TiW4Ru5 (P4/mmm)

This crystal was derived from TiNb4Ru5 (P4/mmm; itself made from NbRu by substitution) by replacing Nb by W.

Method
The geometry is from r2SCAN (VASP, 450 eV cutoff) under symmetry constraints. Values from the machine-learned potential PET-OMAD-S follow a separate relaxation.

Computing times, on virtual CPUs of a shared Intel Xeon server
Method | k-points | One run
r2SCAN (VASP) | 10×10×2 | not given
r2SCAN (GPAW) | 10×10×2 | 3.1 min on 8 CPUs
PET-OMAD-S | n/a | under 1 s on 1 CPU
One run is the wall time to compute the 10-atom cell from scratch, at fixed geometry with those k-points, plus any analysis of its bands, orbitals and charges, which differs between methods.

The density of states is a broadened average over interpolated bands, and can be 20% or more from the value at the Fermi level itself.

Structure
Tetragonal, P4/mmm (No. 123), with a = 2.871 Å, c = 17.870 Å
Ti 1b (0, 0, 1/2)
W 2g (0, 0, 0.3082), 2g (0, 0, 0.1025)
Ru 2h (1/2, 1/2, 0.2051), 1c (1/2, 1/2, 0), 2h (1/2, 1/2, 0.4101)

Properties
Formation energy (eV/atom): r2SCAN gives −0.041, PET-OMAD-S gives −0.043
Volume per atom (Å³): r2SCAN gives 14.73, PET-OMAD-S gives 14.44
Bulk modulus (GPa): PET-OMAD-S gives 287
Density of states at E_F (states/eV per atom): r2SCAN gives 0.80

It has no band gap in r2SCAN, and the states at the Fermi level are mainly Ru d and W d. Local-orbital vdW-DF2 in the program SIESTA disagrees on the volume per atom, giving 15.94 Å³.

Stability
At 0 K, PET-OMAD-S finds no imaginary vibration in a supercell of 40 atoms.